Relaxed structures: Mo3WTe8

Biaxial strain was applied to Mo3WTe8 in the (010) plane. Positive strain is tensile. Indices refer to the conventional cell of the ordered crystal (Imm2). On the hexagonal axes of the simpler crystal in which W and Mo aren't told apart, (010) is of the type {0001}. The atoms and the rest of the lattice relaxed, so that the only stress is the imposed one.

Mo3WTe8 (Imm2), -2% biaxial strain in the (010) plane, relaxed in r2SCAN+rVV10 (VASP):
{"group": "Imm2", "cell": {"a": 3.476, "b": 28.718, "c": 6.02}, "sites": [["Mo", "2a", 0, 0, 0.6676], ["Mo", "4d", 0, 0.25, 0.3332], ["Te", "4d", 0, 0.0635, 0.334], ["Te", "4d", 0, 0.1865, 0.6666], ["Te", "4d", 0, 0.3135, 0.6665], ["Te", "4d", 0, 0.4363, 0.3329], ["W", "2b", 0, 0.5, 0.6658]]}

Mo3WTe8 (Imm2), -2% biaxial strain in the (010) plane, relaxed in rev-vdW-DF2 (VASP):
{"group": "Imm2", "cell": {"a": 3.464, "b": 28.432, "c": 6.0}, "sites": [["Mo", "2a", 0, 0, 0.6674], ["Mo", "4d", 0, 0.25, 0.3333], ["Te", "4d", 0, 0.0649, 0.3341], ["Te", "4d", 0, 0.1852, 0.6667], ["Te", "4d", 0, 0.3148, 0.6666], ["Te", "4d", 0, 0.435, 0.3326], ["W", "2b", 0, 0.5, 0.6659]]}

Mo3WTe8 (Imm2), -1% biaxial strain in the (010) plane, relaxed in r2SCAN+rVV10 (VASP):
{"group": "Imm2", "cell": {"a": 3.511, "b": 28.566, "c": 6.082}, "sites": [["Mo", "2a", 0, 0, 0.6676], ["Mo", "4d", 0, 0.25, 0.3332], ["Te", "4d", 0, 0.0633, 0.3339], ["Te", "4d", 0, 0.1867, 0.6666], ["Te", "4d", 0, 0.3134, 0.6666], ["Te", "4d", 0, 0.4365, 0.3331], ["W", "2b", 0, 0.5, 0.6658]]}

Mo3WTe8 (Imm2), +1% biaxial strain in the (010) plane, relaxed in r2SCAN+rVV10 (VASP):
{"group": "Imm2", "cell": {"a": 3.582, "b": 28.274, "c": 6.205}, "sites": [["Mo", "2a", 0, 0, 0.6681], ["Mo", "4d", 0, 0.25, 0.3329], ["Te", "4d", 0, 0.0631, 0.334], ["Te", "4d", 0, 0.1869, 0.666], ["Te", "4d", 0, 0.3131, 0.6663], ["Te", "4d", 0, 0.4368, 0.3337], ["W", "2b", 0, 0.5, 0.6662]]}

Mo3WTe8 (Imm2), +2% biaxial strain in the (010) plane, relaxed in r2SCAN+rVV10 (VASP):
{"group": "Imm2", "cell": {"a": 3.617, "b": 28.123, "c": 6.266}, "sites": [["Mo", "2a", 0, 0, 0.6678], ["Mo", "4d", 0, 0.25, 0.3331], ["Te", "4d", 0, 0.0629, 0.3335], ["Te", "4d", 0, 0.187, 0.6665], ["Te", "4d", 0, 0.313, 0.6665], ["Te", "4d", 0, 0.4369, 0.3336], ["W", "2b", 0, 0.5, 0.6658]]}

Mo3WTe8 (Imm2), +2% biaxial strain in the (010) plane, other dimensions held, relaxed in r2SCAN+rVV10 (VASP):
{"group": "Imm2", "cell": {"a": 3.617, "b": 28.414, "c": 6.266}, "sites": [["Mo", "2a", 0, 0, 0.6671], ["Mo", "4d", 0, 0.25, 0.3339], ["Te", "4d", 0, 0.0623, 0.3328], ["Te", "4d", 0, 0.1876, 0.6672], ["Te", "4d", 0, 0.3124, 0.6672], ["Te", "4d", 0, 0.4375, 0.3328], ["W", "2b", 0, 0.5, 0.6651]]}
